Relaxed structures: In3Sn

Films of In3Sn with (100) faces were cut to different thicknesses. Each has the bulk's composition, and bare surfaces. The in-plane lattice was held at the bulk's, and all atoms relaxed.

The (100) surface of In3Sn (I4/mmm), 4.7 Å film, relaxed in r2SCAN:
8
Lattice="9.9187 0 0 0 4.6252 0 0 0 15.3448" pbc="T T F"
In 4.959 2.313 5.834
In 2.076 0 6.513
In 7.843 0 6.513
Sn 0 2.313 7.189
Sn 4.959 0 8.155
In 2.883 2.313 8.832
In 7.035 2.313 8.832
In 0 0 9.511

The (100) surface of In3Sn (I4/mmm), 4.7 Å film, relaxed in PBEsol:
8
Lattice="9.7822 0 0 0 4.5917 0 0 0 15.3448" pbc="T T F"
In 4.891 2.296 5.985
In 2.177 0 6.515
In 7.605 0 6.515
Sn 0 2.296 7.009
Sn 4.891 0 8.336
In 2.714 2.296 8.829
In 7.068 2.296 8.829
In 0 0 9.36

The (100) surface of In3Sn (I4/mmm), 7.0 Å film, relaxed in r2SCAN:
12
Lattice="9.9187 0 0 0 4.6252 0 0 0 17.6896" pbc="T T F"
In 2.368 0 6.502
In 7.55 0 6.502
Sn 0 2.313 6.561
In 4.959 2.313 6.572
In 0 0 8.845
Sn 4.959 0 8.845
In 2.399 2.313 8.845
In 7.52 2.313 8.845
Sn 0 2.313 11.128
In 4.959 2.313 11.117
In 2.368 0 11.188
In 7.55 0 11.188

The (100) surface of In3Sn (I4/mmm), 7.0 Å film, relaxed in PBEsol:
12
Lattice="9.7822 0 0 0 4.5917 0 0 0 17.6896" pbc="T T F"
In 2.388 0 6.507
In 7.394 0 6.507
In 4.891 2.296 6.537
Sn 0 2.296 6.571
In 0 0 8.845
Sn 4.891 0 8.845
In 2.402 2.296 8.845
In 7.38 2.296 8.845
Sn 0 2.296 11.119
In 2.388 0 11.183
In 7.394 0 11.183
In 4.891 2.296 11.153

The (100) surface of In3Sn (I4/mmm), 9.4 Å film, relaxed in r2SCAN:
16
Lattice="9.9187 0 0 0 4.6252 0 0 0 20.0344" pbc="T T F"
In 2.315 0 6.472
In 7.603 0 6.472
In 4.959 2.313 6.519
Sn 0 2.313 6.661
Sn 4.959 0 8.829
In 0 0 8.929
In 2.489 2.313 8.86
In 7.43 2.313 8.86
In 4.959 2.313 11.106
In 2.47 0 11.174
In 7.448 0 11.174
Sn 0 2.313 11.206
Sn 4.959 0 13.374
In 0 0 13.515
In 2.644 2.313 13.562
In 7.275 2.313 13.562

The (100) surface of In3Sn (I4/mmm), 9.4 Å film, relaxed in PBEsol:
16
Lattice="9.7822 0 0 0 4.5917 0 0 0 20.0344" pbc="T T F"
In 2.342 0 6.526
In 7.44 0 6.526
In 4.891 2.296 6.539
Sn 0 2.296 6.686
In 0 0 8.919
Sn 4.891 0 8.856
In 2.457 2.296 8.872
In 7.325 2.296 8.872
In 4.891 2.296 11.115
In 2.434 0 11.163
In 7.348 0 11.163
Sn 0 2.296 11.179
Sn 4.891 0 13.348
In 0 0 13.495
In 2.549 2.296 13.508
In 7.233 2.296 13.508
